Monoclinic In4AlAs2P2Sb from first principles

In4AlAs2P2Sb was built from In4AlP4Sb (I-4; itself made from InP by substitution) by replacing 50% of the P by As in an ordered pattern.

Quantum ESPRESSO relaxed the cell in PBEsol, with GBRV 1.5 ultrasoft PBEsol pseudopotentials, cutoffs of 50 Ry for the orbitals and 400 Ry for the density, and Gaussian smearing of 0.02 eV. That geometry also served for G0W0@PBE (VASP). A copy was also relaxed with the machine-learned potential PET-OMAD-S.

Computing times, on virtual CPUs of a shared server
Method | k-points | One run
PBEsol (Quantum ESPRESSO) | 5×5×5 | not given
SCAN (GPAW) | 5×5×5 | 8.3 min on 8 CPUs
HSE06@PBE (GPAW) | 3×3×3 | 4.2 min on 4 CPUs
G0W0@PBE (VASP) | 2×2×2 | not given
PET-OMAD-S | n/a | under 1 s on 1 CPU
One run is the wall time to compute the 10-atom cell from scratch, at fixed geometry with those k-points, plus any analysis of its bands, orbitals and charges, which differs between methods.

The G0W0@PBE gap is rough, as its k-mesh is coarse. The formation energy's elemental references include orthorhombic P.

The crystal is monoclinic, C2 (No. 5), with a = 13.343 Å, b = 5.996 Å, c = 9.464 Å, β = 134.8°. Its sites are Al 2a (0, 0.985, 0); As 4c (0.0933, 0.234, 0.280); P 4c (0.1867, 0.764, 0.090); In 4c (0.2142, 0.024, 0.613), 4c (0.1114, 0.485, 0.824); Sb 2b (0, 0.750, 1/2).

At 0 K, PET-OMAD-S finds no imaginary vibration in a supercell of 80 atoms.

Property | Method and value
Band gap (eV) | PBEsol gives 0.33, G0W0@PBE gives 0.92
Formation energy (eV/atom) | PBEsol gives −0.216, PET-OMAD-S gives −0.214
Volume per atom (Å³) | PBEsol gives 26.86, PET-OMAD-S gives 26.90
Bulk modulus (GPa) | PET-OMAD-S gives 57
Harmonic-mean electron mass (m_e) | PBEsol gives 0.031
Harmonic-mean hole mass (m_e) | PBEsol gives 0.07

In PBEsol the gap is direct; the valence edge is mainly As p, P p and Sb p. The tight-binding model GFN1-xTB has no result, as it failed a test of convergence.